Relaxed structures: Hf4InGa

In Hf4InGa, every Hf atom was replaced by V or Zr. Each began in the structure of Hf4InGa, and the atoms and the lattice relaxed within its symmetry.

Hf4InGa (C2/m), relaxed in r2SCAN (our DFT code):
{"group": "C2/m", "cell": {"a": 10.711, "b": 3.246, "c": 7.647, "beta": 110.83}, "sites": [["Ga", "2c", 0, 0, 0.5], ["Hf", "4i", 0.1582, 0.5, 0.3398], ["Hf", "4i", 0.1647, 0.5, 0.8217], ["In", "2a", 0, 0, 0]]}

Hf4InGa (C2/m), relaxed in vdW-DF3-opt1 (Quantum ESPRESSO):
{"group": "C2/m", "cell": {"a": 10.509, "b": 3.205, "c": 7.747, "beta": 111.53}, "sites": [["Ga", "2c", 0, 0, 0.5], ["Hf", "4i", 0.1585, 0.5, 0.34], ["Hf", "4i", 0.1655, 0.5, 0.8219], ["In", "2a", 0, 0, 0]]}

Hf4InGa (C2/m), relaxed in r2SCAN+SOC (our DFT code):
{"group": "C2/m", "cell": {"a": 10.707, "b": 3.245, "c": 7.634, "beta": 110.8}, "sites": [["Ga", "2c", 0, 0, 0.5], ["Hf", "4i", 0.1581, 0.5, 0.3398], ["Hf", "4i", 0.1647, 0.5, 0.8217], ["In", "2a", 0, 0, 0]]}

Hf4InGa (C2/m), relaxed in HSE06 (our DFT code):
{"group": "C2/m", "cell": {"a": 10.889, "b": 3.259, "c": 7.576, "beta": 110.28}, "sites": [["Ga", "2c", 0, 0, 0.5], ["Hf", "4i", 0.1592, 0.5, 0.3389], ["Hf", "4i", 0.1648, 0.5, 0.8233], ["In", "2a", 0, 0, 0]]}

Hf4InGa (C2/m), relaxed in optB88-vdW (CP2K):
{"group": "C2/m", "cell": {"a": 10.741, "b": 3.254, "c": 7.733, "beta": 110.99}, "sites": [["Ga", "2c", 0, 0, 0.5], ["Hf", "4i", 0.1584, 0.5, 0.3404], ["Hf", "4i", 0.1658, 0.5, 0.8219], ["In", "2a", 0, 0, 0]]}

V4InGa (C2/m), relaxed in PBEsol (our DFT code):
{"group": "C2/m", "cell": {"a": 9.367, "b": 3.138, "c": 6.293, "beta": 109.59}, "sites": [["Ga", "2c", 0, 0, 0.5], ["In", "2a", 0, 0, 0], ["V", "4i", 0.1839, 0.5, 0.8332], ["V", "4i", 0.1884, 0.5, 0.3508]]}

V4InGa (C2/m), relaxed in r2SCAN+SOC (our DFT code):
{"group": "C2/m", "cell": {"a": 9.428, "b": 3.157, "c": 6.331, "beta": 109.55}, "sites": [["Ga", "2c", 0, 0, 0.5], ["In", "2a", 0, 0, 0], ["V", "4i", 0.1838, 0.5, 0.8329], ["V", "4i", 0.1881, 0.5, 0.3507]]}

V4InGa (C2/m), relaxed in HSE06 (our DFT code):
{"group": "C2/m", "cell": {"a": 9.478, "b": 3.145, "c": 6.261, "beta": 109.14}, "sites": [["Ga", "2c", 0, 0, 0.5], ["In", "2a", 0, 0, 0], ["V", "4i", 0.1863, 0.5, 0.8343], ["V", "4i", 0.1897, 0.5, 0.3511]]}

V4InGa (C2/m), relaxed in HSE12s+SOC (our DFT code):
{"group": "C2/m", "cell": {"a": 9.484, "b": 3.13, "c": 6.256, "beta": 108.96}, "sites": [["Ga", "2c", 0, 0, 0.5], ["In", "2a", 0, 0, 0], ["V", "4i", 0.1864, 0.5, 0.8332], ["V", "4i", 0.1891, 0.5, 0.3512]]}

V4InGa (C2/m), relaxed in optB88-vdW (CP2K):
{"group": "C2/m", "cell": {"a": 9.556, "b": 3.178, "c": 6.369, "beta": 109.43}, "sites": [["Ga", "2c", 0, 0, 0.5], ["In", "2a", 0, 0, 0], ["V", "4i", 0.1854, 0.5, 0.834], ["V", "4i", 0.1899, 0.5, 0.3514]]}

Zr4InGa (C2/m), relaxed in vdW-DF3-opt1 (Quantum ESPRESSO):
{"group": "C2/m", "cell": {"a": 10.444, "b": 3.262, "c": 7.926, "beta": 112.19}, "sites": [["Ga", "2c", 0, 0, 0.5], ["In", "2a", 0, 0, 0], ["Zr", "4i", 0.1578, 0.5, 0.3394], ["Zr", "4i", 0.1639, 0.5, 0.8212]]}

Zr4InGa (C2/m), relaxed in r2SCAN+SOC (our DFT code):
{"group": "C2/m", "cell": {"a": 10.602, "b": 3.294, "c": 7.938, "beta": 111.89}, "sites": [["Ga", "2c", 0, 0, 0.5], ["In", "2a", 0, 0, 0], ["Zr", "4i", 0.1574, 0.5, 0.3392], ["Zr", "4i", 0.1634, 0.5, 0.821]]}

Zr4InGa (C2/m), relaxed in HSE06 (our DFT code):
{"group": "C2/m", "cell": {"a": 10.651, "b": 3.295, "c": 7.891, "beta": 111.66}, "sites": [["Ga", "2c", 0, 0, 0.5], ["In", "2a", 0, 0, 0], ["Zr", "4i", 0.1579, 0.5, 0.3388], ["Zr", "4i", 0.1636, 0.5, 0.8219]]}

Zr4InGa (C2/m), relaxed in HSE12s+SOC (our DFT code):
{"group": "C2/m", "cell": {"a": 10.701, "b": 3.303, "c": 7.852, "beta": 111.44}, "sites": [["Ga", "2c", 0, 0, 0.5], ["In", "2a", 0, 0, 0], ["Zr", "4i", 0.1576, 0.5, 0.3389], ["Zr", "4i", 0.1636, 0.5, 0.8218]]}

Zr4InGa (C2/m), relaxed in optB88-vdW (CP2K):
{"group": "C2/m", "cell": {"a": 10.615, "b": 3.297, "c": 8.036, "beta": 112.12}, "sites": [["Ga", "2c", 0, 0, 0.5], ["In", "2a", 0, 0, 0], ["Zr", "4i", 0.1582, 0.5, 0.3397], ["Zr", "4i", 0.1646, 0.5, 0.8214]]}
